TiHf2NbO8 (Cmm2)

TiHf2NbO8 was derived from VHf2NbO8 (Cmm2; itself made from VO2 by substitution) by replacing V by Ti.

VASP relaxed the cell in PBEsol, with PBE PAW potentials (O, Ti_sv, Nb_sv, Hf_pv), a 520 eV cutoff, Gaussian smearing of 0.1 eV. A copy was also relaxed with the machine-learned potential PET-OMat-S.

Computing times, on virtual CPUs of a shared server
Method | k-points | One run
PBEsol (VASP) | 7×7×5 | not given
r2SCAN (Quantum ESPRESSO) | 7×7×5 | 13 min on 16 CPUs
PET-OMat-S | n/a | under 1 s on 1 CPU
One run is the wall time to compute the 12-atom cell from scratch, at fixed geometry with those k-points, plus any analysis of its bands, orbitals and charges, which differs between methods.

PBEsol often misses the gap of magnetic compounds like this one. The spins were started parallel, and another order may lie lower.

Property | Method and value
Formation energy (eV/atom) | PBEsol gives −3.236
Spin moment per atom (μB) | PBEsol gives 0.08
Volume per atom (Å³) | PBEsol gives 11.72, PET-OMat-S gives 12.12
Bulk modulus (GPa) | PET-OMat-S gives 209

It has no band gap in PBEsol, and the states at the Fermi level are mainly Ti d and Nb d.

At 0 K, PET-OMat-S finds no imaginary vibration in a supercell of 48 atoms.

data_TiHf2NbO8
_symmetry_space_group_name_H-M 'Cmm2'
_symmetry_Int_Tables_number 35
_cell_length_a 6.696
_cell_length_b 6.747
_cell_length_c 6.225
_cell_angle_alpha 90
_cell_angle_beta 90
_cell_angle_gamma 90
loop_
_atom_site_label
_atom_site_fract_x
_atom_site_fract_y
_atom_site_fract_z
O1 0 0.3063 0.0061
O2 0.1974 0 0.2588
O3 0 0.3012 0.4908
O4 0.1927 0 0.742
Ti1 0 0 0.4985
Nb1 0 0.5 0.2584
Hf1 0 0 0.9996
Hf2 0 0.5 0.7483